Relaxed structures: NiPdGe2

In NiPdGe2, every Ge atom was replaced by Al or Si. Each began in the structure of NiPdGe2, and the atoms and the lattice relaxed within its symmetry.

NiPdGe2 (P21/m), relaxed in PBE (VASP):
{"group": "P2_1/m", "cell": {"a": 5.656, "b": 3.522, "c": 6.103, "beta": 90.32}, "sites": [["Ge", "2e", 0.1718, 0.75, 0.4144], ["Ge", "2e", 0.2909, 0.25, 0.9206], ["Ni", "2e", 0.0065, 0.75, 0.8098], ["Pd", "2e", 0.4979, 0.25, 0.3059]]}

NiPdSi2 (P21/m), relaxed in PBE (VASP):
{"group": "P2_1/m", "cell": {"a": 5.443, "b": 3.399, "c": 5.917, "beta": 90.47}, "sites": [["Ni", "2e", 0.0075, 0.75, 0.8113], ["Pd", "2e", 0.4961, 0.25, 0.3046], ["Si", "2e", 0.1604, 0.75, 0.4219], ["Si", "2e", 0.2975, 0.25, 0.9236]]}

NiPdSi2 (P21/m), held on the lattice of NiPdGe2, relaxed in PBE (VASP):
{"group": "P2_1/m", "cell": {"a": 5.656, "b": 3.522, "c": 6.103, "beta": 90.31}, "sites": [["Ni", "2e", 0.0023, 0.75, 0.8058], ["Pd", "2e", 0.4968, 0.75, 0.6998], ["Si", "2e", 0.1652, 0.75, 0.4232], ["Si", "2e", 0.2917, 0.25, 0.9231]]}
